Relaxed structures: HfSSe

Biaxial strain was applied to HfSSe in the (100) plane. Positive strain is tensile. Indices refer to the conventional cell of the ordered crystal (P2/m). On the hexagonal axes of the simpler crystal in which S and Se aren't told apart, (100) is of the type {0001}. The atoms and the rest of the lattice relaxed, so that the only stress is the imposed one.

HfSSe (P2/m), +0.75% biaxial strain in the (100) plane, relaxed in PBE+D3(BJ) (GPAW):
{"group": "P2/m", "cell": {"a": 5.925, "b": 3.689, "c": 6.375, "beta": 91.17}, "sites": [["Hf", "1a", 0, 0, 0], ["Hf", "1f", 0, 0.5, 0.5], ["S", "2m", 0.2384, 0, 0.6715], ["Se", "2n", 0.272, 0.5, 0.1713]]}

HfSSe (P2/m), +2.25% biaxial strain in the (100) plane, relaxed in PBE+D3(BJ) (GPAW):
{"group": "P2/m", "cell": {"a": 5.887, "b": 3.744, "c": 6.47, "beta": 91.19}, "sites": [["Hf", "1a", 0, 0, 0], ["Hf", "1f", 0, 0.5, 0.5], ["S", "2m", 0.2354, 0, 0.6715], ["Se", "2n", 0.2697, 0.5, 0.1712]]}

HfSSe (P2/m), +2.25% biaxial strain in the (100) plane, other dimensions held, relaxed in PBE+D3(BJ) (GPAW):
{"group": "P2/m", "cell": {"a": 5.943, "b": 3.744, "c": 6.47, "beta": 91.18}, "sites": [["Hf", "1a", 0, 0, 0], ["Hf", "1f", 0, 0.5, 0.5], ["S", "2m", 0.2334, 0, 0.6715], ["Se", "2n", 0.2677, 0.5, 0.1711]]}
